Relaxed structures: AgAu2Sn

A uniaxial stress strained AgAu2Sn along [010]. Positive strain is tensile. Indices refer to the conventional cell of the ordered crystal (Pmm2). The atoms and the rest of the lattice relaxed, so that the only stress is the imposed one.

AgAu2Sn (Pmm2), relaxed in r2SCAN (VASP) (doubtful: the k-mesh, or the interpolation on it, may be too coarse):
{"group": "Pmm2", "cell": {"a": 4.896, "b": 5.895, "c": 5.264}, "sites": [["Ag", "2g", 0, 0.2518, 0.1558], ["Au", "1b", 0, 0.5, 0.6607], ["Au", "1c", 0.5, 0, 0.3253], ["Au", "2h", 0.5, 0.2487, 0.8464], ["Sn", "1a", 0, 0, 0.6573], ["Sn", "1d", 0.5, 0.5, 0.3524]]}

AgAu2Sn (Pmm2), relaxed in LDA (SIESTA) (doubtful: the k-mesh, or the interpolation on it, may be too coarse):
{"group": "Pmm2", "cell": {"a": 4.766, "b": 5.807, "c": 5.154}, "sites": [["Ag", "2g", 0, 0.2516, 0.1587], ["Au", "1b", 0, 0.5, 0.6704], ["Au", "1c", 0.5, 0, 0.3232], ["Au", "2h", 0.5, 0.2488, 0.8427], ["Sn", "1a", 0, 0, 0.6567], ["Sn", "1d", 0.5, 0.5, 0.3468]]}

AgAu2Sn (Pmm2), +1.2% uniaxial strain along [010], relaxed in r2SCAN (VASP):
{"group": "Pmm2", "cell": {"a": 4.871, "b": 5.964, "c": 5.241}, "sites": [["Ag", "2g", 0, 0.2518, 0.1565], ["Au", "1b", 0, 0.5, 0.661], ["Au", "1c", 0.5, 0, 0.3249], ["Au", "2h", 0.5, 0.2489, 0.8457], ["Sn", "1a", 0, 0, 0.6588], ["Sn", "1d", 0.5, 0.5, 0.3508]]}

AgAu2Sn (Pmm2), +1.2% uniaxial strain along [010], relaxed in PBEsol (VASP):
{"group": "Pmm2", "cell": {"a": 4.814, "b": 5.922, "c": 5.165}, "sites": [["Ag", "2g", 0, 0.2517, 0.159], ["Au", "1b", 0, 0.5, 0.6653], ["Au", "1c", 0.5, 0, 0.3249], ["Au", "2h", 0.5, 0.2487, 0.8433], ["Sn", "1a", 0, 0, 0.6599], ["Sn", "1d", 0.5, 0.5, 0.3454]]}

AgAu2Sn (Pmm2), +1.2% uniaxial strain along [010], relaxed in LDA (SIESTA):
{"group": "Pmm2", "cell": {"a": 4.749, "b": 5.877, "c": 5.121}, "sites": [["Ag", "2g", 0, 0.2516, 0.1601], ["Au", "1b", 0, 0.5, 0.671], ["Au", "1c", 0.5, 0, 0.3229], ["Au", "2h", 0.5, 0.249, 0.8413], ["Sn", "1a", 0, 0, 0.659], ["Sn", "1d", 0.5, 0.5, 0.3443]]}

AgAu2Sn (Pmm2), +2.4% uniaxial strain along [010], relaxed in r2SCAN (VASP):
{"group": "Pmm2", "cell": {"a": 4.842, "b": 6.035, "c": 5.218}, "sites": [["Ag", "2g", 0, 0.2516, 0.1575], ["Au", "1b", 0, 0.5, 0.6614], ["Au", "1c", 0.5, 0, 0.3246], ["Au", "2h", 0.5, 0.2491, 0.8447], ["Sn", "1a", 0, 0, 0.6606], ["Sn", "1d", 0.5, 0.5, 0.3489]]}

AgAu2Sn (Pmm2), +2.4% uniaxial strain along [010], relaxed in PBEsol (VASP):
{"group": "Pmm2", "cell": {"a": 4.792, "b": 5.992, "c": 5.132}, "sites": [["Ag", "2g", 0, 0.2518, 0.1603], ["Au", "1b", 0, 0.5, 0.6657], ["Au", "1c", 0.5, 0, 0.3247], ["Au", "2h", 0.5, 0.2487, 0.842], ["Sn", "1a", 0, 0, 0.662], ["Sn", "1d", 0.5, 0.5, 0.343]]}

AgAu2Sn (Pmm2), +2.4% uniaxial strain along [010], relaxed in LDA (SIESTA):
{"group": "Pmm2", "cell": {"a": 4.739, "b": 5.946, "c": 5.075}, "sites": [["Ag", "2g", 0, 0.2517, 0.1615], ["Au", "1b", 0, 0.5, 0.671], ["Au", "1c", 0.5, 0, 0.323], ["Au", "2h", 0.5, 0.2487, 0.8399], ["Sn", "1a", 0, 0, 0.6617], ["Sn", "1d", 0.5, 0.5, 0.3414]]}

AgAu2Sn (Pmm2), +3.6% uniaxial strain along [010], relaxed in r2SCAN (VASP) (doubtful):
{"group": "Pmm2", "cell": {"a": 4.778, "b": 6.106, "c": 5.227}, "sites": [["Ag", "2g", 0, 0.2514, 0.1593], ["Au", "1b", 0, 0.5, 0.664], ["Au", "1c", 0.5, 0, 0.3218], ["Au", "2h", 0.5, 0.2498, 0.843], ["Sn", "1a", 0, 0, 0.6613], ["Sn", "1d", 0.5, 0.5, 0.3482]]}

AgAu2Sn (Pmm2), +3.6% uniaxial strain along [010], relaxed in PBEsol (VASP):
{"group": "Pmm2", "cell": {"a": 4.771, "b": 6.063, "c": 5.096}, "sites": [["Ag", "2g", 0, 0.2518, 0.1616], ["Au", "1b", 0, 0.5, 0.6659], ["Au", "1c", 0.5, 0, 0.3247], ["Au", "2h", 0.5, 0.2489, 0.8407], ["Sn", "1a", 0, 0, 0.6644], ["Sn", "1d", 0.5, 0.5, 0.3404]]}

AgAu2Sn (Pmm2), +3.6% uniaxial strain along [010], relaxed in LDA (SIESTA):
{"group": "Pmm2", "cell": {"a": 4.726, "b": 6.016, "c": 5.034}, "sites": [["Ag", "2g", 0, 0.2517, 0.1636], ["Au", "1b", 0, 0.5, 0.6714], ["Au", "1c", 0.5, 0, 0.3223], ["Au", "2h", 0.5, 0.2492, 0.838], ["Sn", "1a", 0, 0, 0.6652], ["Sn", "1d", 0.5, 0.5, 0.338]]}

AgAu2Sn (Pmm2), +3.6% uniaxial strain along [010], other dimensions held, relaxed in r2SCAN (VASP):
{"group": "Pmm2", "cell": {"a": 4.897, "b": 6.106, "c": 5.264}, "sites": [["Ag", "2g", 0, 0.2518, 0.1557], ["Au", "1b", 0, 0.5, 0.6611], ["Au", "1c", 0.5, 0, 0.3223], ["Au", "2h", 0.5, 0.2488, 0.8462], ["Sn", "1a", 0, 0, 0.6589], ["Sn", "1d", 0.5, 0.5, 0.3538]]}

AgAu2Sn (Pmm2), +3.6% uniaxial strain along [010], other dimensions held, relaxed in PBEsol (VASP):
{"group": "Pmm2", "cell": {"a": 4.832, "b": 6.063, "c": 5.197}, "sites": [["Ag", "2g", 0, 0.2521, 0.1592], ["Au", "1b", 0, 0.5, 0.6678], ["Au", "1c", 0.5, 0, 0.3214], ["Au", "2h", 0.5, 0.2485, 0.8428], ["Sn", "1a", 0, 0, 0.6601], ["Sn", "1d", 0.5, 0.5, 0.3467]]}

AgAu2Sn (Pmm2), +3.6% uniaxial strain along [010], other dimensions held, relaxed in LDA (SIESTA):
{"group": "Pmm2", "cell": {"a": 4.765, "b": 6.016, "c": 5.153}, "sites": [["Ag", "2g", 0, 0.2517, 0.1612], ["Au", "1b", 0, 0.5, 0.6743], ["Au", "1c", 0.5, 0, 0.3185], ["Au", "2h", 0.5, 0.249, 0.8401], ["Sn", "1a", 0, 0, 0.6596], ["Sn", "1d", 0.5, 0.5, 0.3449]]}
